Mg4Hg2Te5S (P1)

Mg4Hg2Te5S was modelled from Mg2HgTe3 (Cc) by replacing 16.7% of the Te by S in an ordered pattern.

We optimised the atoms and lattice with plane-wave HSE06 in our DFT code. For comparison we relaxed it with r2SCAN (our DFT code) and the machine-learned potential PET-OMAD-S.

Computing times, on virtual CPUs of a shared Intel Xeon server
Method | k-points | One run
HSE06 (our DFT code) | 2×2×2 | 4.1 min on 1 CPU
r2SCAN (our DFT code) | 4×4×4 | 3.3 min on 6 CPUs
TASK (VASP) | 4×4×4 | not given
DD-RSH-CAM (VASP) | 2×2×2 | not given
PET-OMAD-S | n/a | under 1 s on 1 CPU
One run is the wall time to compute the 12-atom cell from scratch, at fixed geometry with those k-points, plus any analysis of its bands, orbitals and charges, which differs between methods. One run of DD-RSH-CAM (VASP) leaves out the run for its permittivity. Semilocal runs correct the energies, forces and stresses of HSE06 (our DFT code) for a coarse k-mesh, and a single run's time leaves them out.

Spin-orbit coupling is left out of the properties listed below, though the crystal holds Hg and Te. The formation energy's elemental references include the S8 molecule. The HSE06 k-mesh is coarse, which can put its gap about 0.05 eV off.

The crystal is triclinic (P1). Its primitive cell in extended XYZ format, in Å:
12
Lattice="3.896 -6.7575 0.0004 3.8988 6.7591 0.0081 -2.6184 0.0036 7.3617" pbc="T T T"
Mg 4.153 -5.635 0.091
Mg 2.553 5.651 3.671
Mg 2.602 -3.365 3.66
Mg 3.806 3.147 0.095
S 2.599 1.153 0.896
Te 1.272 -1.095 4.555
Te 1.277 3.398 4.658
Te 2.601 -3.414 0.896
Te 6.568 -1.143 0.906
Te 5.216 1.155 4.646
Hg 3.87 -1.004 0.025
Hg 2.598 1.176 3.542

Hg has 1 S at 2.65 and 3 Te at 2.82 to 2.86 Å.

Property | HSE06 | r2SCAN | PET-OMAD-S
Band gap (eV) | 1.90 | 1.52 | n/a
Formation energy (eV/atom) | −0.809 | −0.803 | −0.628
Volume per atom (Å³) | 32.33 | 32.40 | 31.85
Bulk modulus (GPa) | n/a | n/a | 38
Harmonic-mean electron mass (m_e) | n/a | 0.182 | n/a
Harmonic-mean hole mass (m_e) | n/a | 0.37 | n/a

In HSE06 the gap is direct.

At 0 K, HSE06 finds no imaginary vibration at the zone centre. Its HSE06 energy of mixing from Mg2HgTe3 and Mg2HgS3 in the Cc structure is +30 meV/atom.